BaAuZn2Ge (I4mm)

The starting structure is a calculated one from the Open Quantum Materials Database.

The geometry is from r2SCAN (our DFT code, 500 eV cutoff) under symmetry constraints. Values from the hybrid HSE06 (our DFT code), PBEsol (our DFT code) and the machine-learned potential MACE-MPA-0 follow a separate relaxation.

Computing times, on virtual CPUs of a shared AMD EPYC server
Method | k-points | One run
r2SCAN (our DFT code) | 8×8×8 | 49 s on 1 CPU
PBEsol (our DFT code) | 8×8×8 | 29 s on 1 CPU
v2-sregTM (VASP) | 8×8×8 | not given
r2SCAN+rVV10 (VASP) | 8×8×8 | not given
HSE06 (our DFT code) | 7×7×7 | 2.4 min on 4 CPUs
MACE-MPA-0 | n/a | under 1 s on 1 CPU
One run is the wall time to compute the 5-atom cell from scratch, at fixed geometry with those k-points, plus any analysis of its bands, orbitals and charges, which differs between methods.

HSE06 tends to make a metal's bands too wide and its moments too large, so a GGA is often nearer to measurement. The density of states is a broadened average over interpolated bands, and can be 20% or more from the value at the Fermi level itself.

The crystal is tetragonal (I4mm). Its primitive cell in fractional coordinates:
a, b, c = 4.443, 4.443, 6.393 Å; α, β, γ = 110.34°, 69.66°, 90°
Zn 0.7442 0.7558 0.5116
Zn 0.2442 0.2558 0.5116
Ge 0.6211 0.3789 0.7578
Ba 0.0008 0.9992 0.9985
Au 0.3753 0.6247 0.2495

Property | r2SCAN | HSE06 | PBEsol | MACE-MPA-0
Formation energy (eV/atom) | −0.511 | −0.468 | −0.474 | −0.456
Volume per atom (Å³) | 21.98 | 22.40 | 21.30 | 22.66
Bulk modulus (GPa) | 65 | 60 | 69 | 58
Density of states at E_F (states/eV per atom) | 0.33 | 0.30 | 0.36 | n/a
Shear modulus (GPa) | 31 | n/a | 32 | 23
Debye temperature from elasticity (K) | 231 | n/a | 233 | 201
Highest phonon at Γ (cm⁻¹) | n/a | 181 | 184 | 155

It has no band gap in r2SCAN. It has none in HSE06 either.

At 0 K, PBEsol finds no imaginary vibration at the zone centre.